Computed properties of RbK5Br6 (C2/m)

This crystal was built from RbK5Cl6 (C2/m; itself made from KCl by substitution) by replacing Cl by Br.

The geometry is from PBEsol (GPAW, 500 eV cutoff) under symmetry constraints. Single-point runs followed with the hybrid PBE0 (Quantum ESPRESSO). Values from the machine-learned potential MACE-MPA-0+D3(BJ) follow a separate relaxation.

Computing times, on virtual CPUs of a shared server
Method | k-points | One run
PBEsol (GPAW) | 4×4×4 | not given
r2SCAN (Quantum ESPRESSO) | 4×4×4 | 10 min on 8 CPUs
PBE0 (Quantum ESPRESSO) | 2×2×2 | 4.8 min on 12 CPUs
MACE-MPA-0+D3(BJ) | n/a | under 1 s on 1 CPU
One run is the wall time to compute the 12-atom cell from scratch, at fixed geometry with those k-points, plus any analysis of its bands, orbitals and charges, which differs between methods.

The formation energy's elemental references include the Br2 molecule.

The crystal is monoclinic (C2/m). Its primitive cell in POSCAR format:
RbK5Br6
1.0
1.3463 -6.989 3.8042
1.3463 6.989 3.8042
-8.069 0 0.0001
Br K Rb
6 5 1
Direct
0.2442 0.2442 0.2541
0.5848 0.9253 0.2539
0.4152 0.0747 0.7461
0.9253 0.5848 0.2539
0.7558 0.7558 0.7459
0.0747 0.4152 0.7461
0.833 0.167 0
0.167 0.833 0
0 0 0.5
0.3347 0.6653 0.5
0.6653 0.3347 0.5
0.5 0.5 0

K has 6 Br at 3.23 to 3.30 Å; Rb has 6 Br at 3.36 Å.

Property | Method and value
Band gap (eV) | PBEsol gives 4.33, PBE0 gives 6.38
Formation energy (eV/atom) | PBEsol gives −1.864, MACE-MPA-0+D3(BJ) gives −2.022
Volume per atom (Å³) | PBEsol gives 35.76, MACE-MPA-0+D3(BJ) gives 36.14
Bulk modulus (GPa) | PBEsol gives 15, MACE-MPA-0+D3(BJ) gives 17
Harmonic-mean electron mass (m_e) | PBEsol gives 0.369
Harmonic-mean hole mass (m_e) | PBEsol gives 1.27

In PBEsol the gap is direct; the valence edge is mainly Br p.

At 0 K, PBEsol finds no imaginary vibration at the zone centre.